Relaxed structures: Cd4Se3Te

In Cd4Se3Te, one Se atom in 12 (site 2 of 3) was replaced by S, As or Br. All runs used one cell of 32 atoms, in which the atoms and the lattice relaxed.

S substituting for Se (site 2 of 3) in Cd4Se3Te (Cm), 1 in 12, relaxed in PBEsol (VASP):
32
Lattice="-3.5417 -4.3711 6.6749 -3.5417 4.3711 6.6749 -12.6001 4.3711 -6.6926" pbc="T T T"
Cd -10.519 4.371 -2.815
Cd -7.047 2.246 -2.253
Te -12.602 4.371 -0.983
Cd -4.278 0 0.672
Cd -12.324 2.187 0.682
Cd -12.324 6.555 0.682
Cd -8.637 4.371 1.007
Cd -8.657 0 1.071
Cd -16.695 2.174 1.083
Cd -16.695 6.568 1.083
Se -1.905 0 1.822
Se -9.958 2.193 1.831
Se -6.309 0 2.342
Se -14.35 2.167 2.36
Se -14.35 6.575 2.36
Cd -6.091 -2.191 3.803
Cd -6.091 2.191 3.803
Cd -14.145 4.371 3.805
Cd -2.47 0 4.411
Cd -10.588 2.125 4.422
Se -3.794 -2.182 5.126
S -11.843 0 5.122
Se -3.794 2.182 5.126
Se -11.846 4.371 5.108
Te -8.112 -2.174 5.7
Te -8.112 2.174 5.7
Te -16.164 4.371 5.7
Cd -7.772 0 7.371
Se -5.408 0 8.516
Se -13.5 2.178 8.506
Se -9.848 0 8.995
Cd -6.024 0 11.096

As substituting for Se (site 2 of 3) in Cd4Se3Te (Cm), 1 in 12, spin-polarized, relaxed in PBEsol (VASP):
32
Lattice="-3.5306 -4.3561 6.6956 -3.5306 4.3561 6.6956 -12.6698 4.3561 -6.7712" pbc="T T T"
Cd -10.556 4.356 -2.938
Cd -7.064 2.228 -2.279
Te -12.642 4.356 -1.058
Cd -4.268 0 0.711
Cd -12.356 2.196 0.655
Cd -12.356 6.516 0.655
Cd -8.721 0 1.045
Cd -8.634 4.356 0.984
Se -1.898 0 1.844
Se -9.998 2.198 1.82
Se -6.346 0 2.324
Se -14.436 2.186 2.274
Se -14.436 6.527 2.274
Cd -6.069 -2.17 3.808
Cd -6.069 2.17 3.808
Cd -14.161 4.356 3.766
Cd -2.444 0 4.443
Cd -10.594 2.128 4.417
Se -3.782 -2.176 5.137
As -11.897 0 5.099
Se -3.782 2.176 5.137
Se -11.872 4.356 5.1
Te -8.103 -2.193 5.699
Te -8.103 2.193 5.699
Te -16.183 4.356 5.677
Cd -7.812 0 7.378
Cd -4.106 -2.169 7.781
Cd -4.106 2.169 7.781
Se -5.449 0 8.538
Se -13.529 2.158 8.516
Se -9.851 0 9.044
Cd -5.974 0 11.139

Br substituting for Se (site 2 of 3) in Cd4Se3Te (Cm), 1 in 12, relaxed in PBEsol (VASP):
32
Lattice="-3.5587 -4.4092 6.7424 -3.5587 4.4092 6.7424 -12.6974 4.4092 -6.7797" pbc="T T T"
Cd -10.868 4.409 -3.067
Cd -6.976 2.035 -2.352
Te -12.696 4.409 -0.998
Cd -12.424 2.186 0.64
Cd -12.424 6.633 0.64
Cd -4.266 0 0.697
Cd -8.629 0 1.14
Cd -8.724 4.409 1.305
Se -1.89 0 1.849
Se -10.049 2.174 1.81
Se -14.465 2.235 2.313
Se -14.465 6.583 2.313
Se -6.295 0 2.394
Cd -14.265 4.409 3.822
Cd -6.076 -2.195 3.875
Cd -6.076 2.195 3.875
Cd -2.482 0 4.444
Cd -10.535 2.374 4.391
Se -3.781 -2.197 5.184
Br -11.94 0 5.157
Se -3.781 2.197 5.184
Se -11.987 4.409 5.203
Te -16.294 4.409 5.716
Te -8.132 -2.197 5.772
Te -8.132 2.197 5.772
Cd -7.854 0 7.457
Cd -4.155 -2.196 7.828
Cd -4.155 2.196 7.828
Se -5.475 0 8.59
Se -13.608 2.235 8.553
Se -9.88 0 9.153
Cd -6.079 0 11.179
